Relaxed structures: SiC

Films of SiC with (11-20) faces were cut to different thicknesses. Each has the bulk's composition, and bare surfaces. The in-plane lattice was held at the bulk's, and all atoms relaxed.

The (11-20) surface of SiC (P63/mmc), 4.3 Å film, relaxed in PBEsol (VASP):
12
Lattice="4.7392 0 0 0 4.9449 0 0 0 15.8544" pbc="T T F"
C 3.554 1.054 6.416
C 1.185 3.891 6.416
Si 0 2.472 6.643
Si 2.37 2.472 6.643
Si 0 0 7.927
Si 2.37 0 7.927
C 1.185 1.55 7.927
C 3.554 3.395 7.927
Si 0 2.472 9.211
Si 2.37 2.472 9.211
C 3.554 1.054 9.438
C 1.185 3.891 9.438

The (11-20) surface of SiC (P63/mmc), 5.7 Å film, relaxed in PBEsol (VASP):
16
Lattice="4.7392 0 0 0 4.9449 0 0 0 17.2816" pbc="T T F"
C 3.554 1.236 5.901
C 1.185 3.709 5.901
Si 0 0 6.651
Si 2.37 0 6.651
Si 0 2.472 6.651
Si 2.37 2.472 6.651
C 1.185 1.236 7.398
C 3.554 3.709 7.398
C 3.554 1.236 9.884
C 1.185 3.709 9.884
Si 0 0 10.63
Si 2.37 0 10.63
Si 0 2.472 10.63
Si 2.37 2.472 10.63
C 1.185 1.236 11.381
C 3.554 3.709 11.381

The (11-20) surface of SiC (P63/mmc), 7.1 Å film, relaxed in PBEsol (VASP):
20
Lattice="4.7392 0 0 0 4.9449 0 0 0 18.7088" pbc="T T F"
C 3.554 1.057 6.501
C 1.185 3.888 6.501
Si 0 2.472 6.748
Si 2.37 2.472 6.748
Si 0 0 7.819
Si 2.37 0 7.819
C 1.185 1.577 7.941
C 3.554 3.368 7.941
C 3.554 0.871 9.354
Si 0 2.472 9.354
Si 2.37 2.472 9.354
C 1.185 4.074 9.354
C 1.185 1.577 10.768
C 3.554 3.368 10.768
Si 0 0 10.89
Si 2.37 0 10.89
Si 0 2.472 11.961
Si 2.37 2.472 11.961
C 3.554 1.057 12.208
C 1.185 3.888 12.208

The (11-20) surface of SiC (P63/mmc), 8.6 Å film, relaxed in PBEsol (VASP):
24
Lattice="4.7392 0 0 0 4.9449 0 0 0 20.136" pbc="T T F"
C 3.554 1.066 6.508
C 1.185 3.879 6.508
Si 0 2.472 6.802
Si 2.37 2.472 6.802
Si 0 0 7.753
Si 2.37 0 7.753
C 1.185 1.565 7.958
C 3.554 3.38 7.958
C 3.554 0.858 9.333
C 1.185 4.087 9.333
Si 0 2.472 9.47
Si 2.37 2.472 9.47
Si 0 0 10.666
Si 2.37 0 10.666
C 1.185 1.614 10.803
C 3.554 3.33 10.803
C 3.554 0.907 12.178
C 1.185 4.037 12.178
Si 0 2.472 12.383
Si 2.37 2.472 12.383
Si 0 0 13.334
Si 2.37 0 13.334
C 1.185 1.407 13.628
C 3.554 3.538 13.628
